Computed properties of CdGeNAs (P3m1)

This crystal was modelled from CdGeNSb (P3m1; itself made from GaN by substitution) by replacing Sb by As.

How was it computed?
PBE: plane-wave DFT (VASP), gave the structure
PBE0: hybrid DFT (PySCF), at the PBE geometry
PET-OMat-S: machine-learned potential, relaxed for itself
r2SCAN+D3(BJ): meta-GGA DFT (GPAW), at the PBE geometry

Computing times, on virtual CPUs of a shared server
Method | k-points | One run
PBE (VASP) | 10×10×5 | not given
r2SCAN+D3(BJ) (GPAW) | 10×10×5 | 6.7 min on 2 CPUs
PBE0 (PySCF) | 6×6×3 | not given
PET-OMat-S | n/a | under 1 s on 1 CPU
One run is the wall time to compute the 4-atom cell from scratch, at fixed geometry with those k-points, plus any analysis of its bands, orbitals and charges, which differs between methods.

Where are the atoms?
Trigonal, P3m1 (No. 156), with a = 3.810 Å, c = 6.429 Å
N 1b (1/3, 2/3, 0.849)
Ge 1b (1/3, 2/3, 0.565)
Cd 1a (0, 0, 0.952)
As 1a (0, 0, 0.384)

Cd has 1 As at 2.77 and 3 N at 2.30 Å; Ge has 3 As at 2.49 and 1 N at 1.83 Å.

What is known of its stability?
At 0 K, PBE finds no imaginary vibration at the zone centre. In PBE it is unstable against its elements.

What does the calculation predict?
Property | Method and value
Band gap (eV) | PBE gives 0.00, PBE0 gives 1.12, r2SCAN+D3(BJ) gives 0.17
Formation energy (eV/atom) | PBE gives 0.138, PET-OMat-S gives 0.115
Volume per atom (Å³) | PBE gives 20.21, PET-OMat-S gives 20.18
Bulk modulus (GPa) | PET-OMat-S gives 66
Highest TO phonon at Γ (cm⁻¹) | PBE gives 655, PET-OMat-S gives 657

It has no band gap in PBE.